SrTiGa4 (P6/mmm)

The starting structure is that of YGa2 (P6/mmm), with Y replaced by equal parts of Sr and Ti in one ordered arrangement.

Structure relaxed by PBEsol in the program GPAW. Also run on that structure: r2SCAN (our DFT code). Relaxed separately: the machine-learned potential PET-OMat-S.

Computing times, on virtual CPUs of a shared Intel Xeon (Granite Rapids) server
Method | k-points | One run
PBEsol (GPAW) | 10×10×5 | 82 s on 2 CPUs
r2SCAN (our DFT code) | 10×10×5 | not given
PET-OMat-S | n/a | under 1 s on 1 CPU
One run is the wall time to compute the 6-atom cell from scratch, at fixed geometry with those k-points, plus any analysis of its bands, orbitals and charges, which differs between methods.

A machine-learned potential finds that this structure, once disturbed, distorts and gains at least 46 meV per atom. The density of states is a broadened average over interpolated bands, and can be 20% or more from the value at the Fermi level itself.

data_SrTiGa4
_symmetry_space_group_name_H-M 'P6/mmm'
_symmetry_Int_Tables_number 191
_cell_length_a 4.168
_cell_length_b 4.168
_cell_length_c 8.072
_cell_angle_alpha 90
_cell_angle_beta 90
_cell_angle_gamma 120
loop_
_atom_site_label
_atom_site_fract_x
_atom_site_fract_y
_atom_site_fract_z
Ti1 0 0 0
Ga1 0.3333 0.6667 0.2024
Sr1 0 0 0.5

At 0 K, PET-OMat-S finds it unstable, with imaginary vibration at the zone centre (down to 102i cm⁻¹).

Formation energy (eV/atom): PBEsol gives −0.325, PET-OMat-S gives −0.295
Volume per atom (Å³): PBEsol gives 20.24, PET-OMat-S gives 20.95
Bulk modulus (GPa): PET-OMat-S gives 57
Density of states at E_F (states/eV per atom): PBEsol gives 0.67, r2SCAN gives 0.58

It has no band gap in PBEsol, and the states at the Fermi level are mainly Ti d. In our DFT code, PBEsol gives a density of states at E_F of 0.60 states/eV per atom.